Relaxed structures: RuIrCo4

In RuIrCo4, every Ir atom was replaced by Ni or Rh. Each began in the structure of RuIrCo4, and the atoms and the lattice relaxed within its symmetry.

RuNiCo4 (C2/m), held on the lattice of RuIrCo4, spin-polarized, relaxed in PBEsol:
{"group": "C2/m", "cell": {"a": 8.347, "b": 4.485, "c": 4.959, "beta": 125.08}, "sites": [["Co", "4e", 0.25, 0.25, 0], ["Co", "4i", 0.14, 0.5, 0.3863], ["Ni", "2c", 0, 0, 0.5], ["Ru", "2a", 0, 0, 0]]}
